Relaxed structures: AgCu3Ni2Sn2

Biaxial strain was applied to AgCu3Ni2Sn2 in the (010) plane. Positive strain is tensile. Indices refer to the conventional cell of the ordered crystal (Amm2). On the hexagonal axes of the simpler crystal in which Ni and Ag aren't told apart, (010) is of the type {11-20}. The atoms and the rest of the lattice relaxed, so that the only stress is the imposed one.

AgCu3Ni2Sn2 (Amm2), -3% biaxial strain in the (010) plane, relaxed in PBE (GPAW):
{"group": "Amm2", "cell": {"a": 4.259, "b": 6.032, "c": 9.182}, "sites": [["Ag", "2a", 0, 0, 0.8677], ["Cu", "2b", 0.5, 0, 0.1335], ["Cu", "4e", 0.5, 0.2406, 0.4133], ["Ni", "4d", 0, 0.2292, 0.5936], ["Sn", "2a", 0, 0, 0.326], ["Sn", "2b", 0.5, 0, 0.6592]]}

AgCu3Ni2Sn2 (Amm2), -1.5% biaxial strain in the (010) plane, relaxed in PBE (GPAW):
{"group": "Amm2", "cell": {"a": 4.325, "b": 5.816, "c": 9.324}, "sites": [["Ag", "2a", 0, 0, 0.854], ["Cu", "2b", 0.5, 0, 0.1456], ["Cu", "4e", 0.5, 0.2462, 0.9175], ["Ni", "4d", 0, 0.2417, 0.5896], ["Sn", "2a", 0, 0, 0.3309], ["Sn", "2b", 0.5, 0, 0.6554]]}

AgCu3Ni2Sn2 (Amm2), +1.5% biaxial strain in the (010) plane, relaxed in PBE (GPAW):
{"group": "Amm2", "cell": {"a": 4.456, "b": 5.602, "c": 9.608}, "sites": [["Ag", "2a", 0, 0, 0.849], ["Cu", "2b", 0.5, 0, 0.1487], ["Cu", "4e", 0.5, 0.244, 0.9202], ["Ni", "4d", 0, 0.2471, 0.5876], ["Sn", "2a", 0, 0, 0.3306], ["Sn", "2b", 0.5, 0, 0.6561]]}

AgCu3Ni2Sn2 (Amm2), +3% biaxial strain in the (010) plane, relaxed in PBE (GPAW):
{"group": "Amm2", "cell": {"a": 4.522, "b": 5.524, "c": 9.75}, "sites": [["Ag", "2a", 0, 0, 0.8491], ["Cu", "2b", 0.5, 0, 0.1477], ["Cu", "4e", 0.5, 0.2449, 0.9207], ["Ni", "4d", 0, 0.2482, 0.5877], ["Sn", "2a", 0, 0, 0.3297], ["Sn", "2b", 0.5, 0, 0.6568]]}

AgCu3Ni2Sn2 (Amm2), +3% biaxial strain in the (010) plane, other dimensions held, relaxed in PBE (GPAW):
{"group": "Amm2", "cell": {"a": 4.522, "b": 5.694, "c": 9.75}, "sites": [["Ag", "2a", 0, 0, 0.8507], ["Cu", "2b", 0.5, 0, 0.1464], ["Cu", "4e", 0.5, 0.2429, 0.9208], ["Ni", "4d", 0, 0.2453, 0.588], ["Sn", "2a", 0, 0, 0.3297], ["Sn", "2b", 0.5, 0, 0.6555]]}
